Relaxed structures: CuZn2GaSe4

Biaxial strain was applied to CuZn2GaSe4 in the (0001) plane. Positive strain is tensile. Indices refer to the conventional cell of the ordered crystal (R3m). The atoms and the rest of the lattice relaxed, so that the only stress is the imposed one.

CuZn2GaSe4 (R3m), relaxed in PBEsol (VASP):
{"group": "R3m", "cell": {"a": 3.991, "c": 38.804}, "sites": [["Cu", "3a", 0, 0, 0.0067], ["Ga", "3a", 0, 0, 0.2502], ["Se", "3a", 0, 0, 0.1868], ["Se", "3a", 0, 0, 0.4359], ["Se", "3a", 0, 0, 0.6848], ["Se", "3a", 0, 0, 0.9421], ["Zn", "3a", 0, 0, 0.4971], ["Zn", "3a", 0, 0, 0.7463]]}

CuZn2GaSe4 (R3m), relaxed in LDA (CP2K):
{"group": "R3m", "cell": {"a": 3.957, "c": 38.542}, "sites": [["Cu", "3a", 0, 0, 0.0061], ["Ga", "3a", 0, 0, 0.2501], ["Se", "3a", 0, 0, 0.1866], ["Se", "3a", 0, 0, 0.436], ["Se", "3a", 0, 0, 0.6852], ["Se", "3a", 0, 0, 0.9422], ["Zn", "3a", 0, 0, 0.4972], ["Zn", "3a", 0, 0, 0.7467]]}

CuZn2GaSe4 (R3m), -1% biaxial strain in the (0001) plane, relaxed in r2SCAN (VASP):
{"group": "R3m", "cell": {"a": 3.975, "c": 39.302}, "sites": [["Cu", "3a", 0, 0, 0.0077], ["Ga", "3a", 0, 0, 0.2496], ["Se", "3a", 0, 0, 0.1872], ["Se", "3a", 0, 0, 0.4364], ["Se", "3a", 0, 0, 0.6854], ["Se", "3a", 0, 0, 0.9408], ["Zn", "3a", 0, 0, 0.4968], ["Zn", "3a", 0, 0, 0.7461]]}

CuZn2GaSe4 (R3m), -1% biaxial strain in the (0001) plane, relaxed in PBEsol (VASP):
{"group": "R3m", "cell": {"a": 3.951, "c": 39.097}, "sites": [["Cu", "3a", 0, 0, 0.0062], ["Ga", "3a", 0, 0, 0.25], ["Se", "3a", 0, 0, 0.1871], ["Se", "3a", 0, 0, 0.4361], ["Se", "3a", 0, 0, 0.6851], ["Se", "3a", 0, 0, 0.9424], ["Zn", "3a", 0, 0, 0.4969], ["Zn", "3a", 0, 0, 0.7461]]}

CuZn2GaSe4 (R3m), -1% biaxial strain in the (0001) plane, relaxed in LDA (CP2K):
{"group": "R3m", "cell": {"a": 3.918, "c": 38.844}, "sites": [["Cu", "3a", 0, 0, 0.9944], ["Ga", "3a", 0, 0, 0.7502], ["Se", "3a", 0, 0, 0.0576], ["Se", "3a", 0, 0, 0.3144], ["Se", "3a", 0, 0, 0.5638], ["Se", "3a", 0, 0, 0.8132], ["Zn", "3a", 0, 0, 0.2535], ["Zn", "3a", 0, 0, 0.503]]}

CuZn2GaSe4 (R3m), +1% biaxial strain in the (0001) plane, relaxed in r2SCAN (VASP):
{"group": "R3m", "cell": {"a": 4.055, "c": 38.769}, "sites": [["Cu", "3a", 0, 0, 0.9916], ["Ga", "3a", 0, 0, 0.7499], ["Se", "3a", 0, 0, 0.0597], ["Se", "3a", 0, 0, 0.3152], ["Se", "3a", 0, 0, 0.5641], ["Se", "3a", 0, 0, 0.8132], ["Zn", "3a", 0, 0, 0.2536], ["Zn", "3a", 0, 0, 0.5027]]}

CuZn2GaSe4 (R3m), +1% biaxial strain in the (0001) plane, relaxed in PBEsol (VASP):
{"group": "R3m", "cell": {"a": 4.031, "c": 38.523}, "sites": [["Cu", "3a", 0, 0, 0.0071], ["Ga", "3a", 0, 0, 0.2505], ["Se", "3a", 0, 0, 0.1866], ["Se", "3a", 0, 0, 0.4356], ["Se", "3a", 0, 0, 0.6845], ["Se", "3a", 0, 0, 0.9418], ["Zn", "3a", 0, 0, 0.4974], ["Zn", "3a", 0, 0, 0.7465]]}

CuZn2GaSe4 (R3m), +1% biaxial strain in the (0001) plane, relaxed in LDA (CP2K):
{"group": "R3m", "cell": {"a": 3.997, "c": 38.251}, "sites": [["Cu", "3a", 0, 0, 0.0065], ["Ga", "3a", 0, 0, 0.2503], ["Se", "3a", 0, 0, 0.1864], ["Se", "3a", 0, 0, 0.4357], ["Se", "3a", 0, 0, 0.6848], ["Se", "3a", 0, 0, 0.9419], ["Zn", "3a", 0, 0, 0.4975], ["Zn", "3a", 0, 0, 0.7469]]}

CuZn2GaSe4 (R3m), +2% biaxial strain in the (0001) plane, relaxed in r2SCAN (VASP):
{"group": "R3m", "cell": {"a": 4.096, "c": 38.544}, "sites": [["Cu", "3a", 0, 0, 0.0088], ["Ga", "3a", 0, 0, 0.2503], ["Se", "3a", 0, 0, 0.1866], ["Se", "3a", 0, 0, 0.4357], ["Se", "3a", 0, 0, 0.6846], ["Se", "3a", 0, 0, 0.94], ["Zn", "3a", 0, 0, 0.4975], ["Zn", "3a", 0, 0, 0.7466]]}

CuZn2GaSe4 (R3m), +2% biaxial strain in the (0001) plane, relaxed in PBEsol (VASP):
{"group": "R3m", "cell": {"a": 4.071, "c": 38.253}, "sites": [["Cu", "3a", 0, 0, 0.9926], ["Ga", "3a", 0, 0, 0.7493], ["Se", "3a", 0, 0, 0.0584], ["Se", "3a", 0, 0, 0.3159], ["Se", "3a", 0, 0, 0.5646], ["Se", "3a", 0, 0, 0.8136], ["Zn", "3a", 0, 0, 0.2534], ["Zn", "3a", 0, 0, 0.5024]]}

CuZn2GaSe4 (R3m), +2% biaxial strain in the (0001) plane, relaxed in LDA (CP2K):
{"group": "R3m", "cell": {"a": 4.037, "c": 37.982}, "sites": [["Cu", "3a", 0, 0, 0.9931], ["Ga", "3a", 0, 0, 0.7494], ["Se", "3a", 0, 0, 0.0584], ["Se", "3a", 0, 0, 0.3155], ["Se", "3a", 0, 0, 0.5646], ["Se", "3a", 0, 0, 0.8138], ["Zn", "3a", 0, 0, 0.253], ["Zn", "3a", 0, 0, 0.5023]]}

CuZn2GaSe4 (R3m), +2% biaxial strain in the (0001) plane, other dimensions held, relaxed in r2SCAN (VASP):
{"group": "R3m", "cell": {"a": 4.096, "c": 39.023}, "sites": [["Cu", "3a", 0, 0, 0.0096], ["Ga", "3a", 0, 0, 0.2497], ["Se", "3a", 0, 0, 0.1865], ["Se", "3a", 0, 0, 0.436], ["Se", "3a", 0, 0, 0.6851], ["Se", "3a", 0, 0, 0.9394], ["Zn", "3a", 0, 0, 0.4972], ["Zn", "3a", 0, 0, 0.7466]]}

CuZn2GaSe4 (R3m), +2% biaxial strain in the (0001) plane, other dimensions held, relaxed in PBEsol (VASP):
{"group": "R3m", "cell": {"a": 4.071, "c": 38.804}, "sites": [["Cu", "3a", 0, 0, 0.9928], ["Ga", "3a", 0, 0, 0.7496], ["Se", "3a", 0, 0, 0.0584], ["Se", "3a", 0, 0, 0.3154], ["Se", "3a", 0, 0, 0.5643], ["Se", "3a", 0, 0, 0.8134], ["Zn", "3a", 0, 0, 0.2534], ["Zn", "3a", 0, 0, 0.5026]]}

CuZn2GaSe4 (R3m), +2% biaxial strain in the (0001) plane, other dimensions held, relaxed in LDA (CP2K):
{"group": "R3m", "cell": {"a": 4.037, "c": 38.542}, "sites": [["Cu", "3a", 0, 0, 0.9934], ["Ga", "3a", 0, 0, 0.7497], ["Se", "3a", 0, 0, 0.0583], ["Se", "3a", 0, 0, 0.315], ["Se", "3a", 0, 0, 0.5643], ["Se", "3a", 0, 0, 0.8137], ["Zn", "3a", 0, 0, 0.2531], ["Zn", "3a", 0, 0, 0.5025]]}
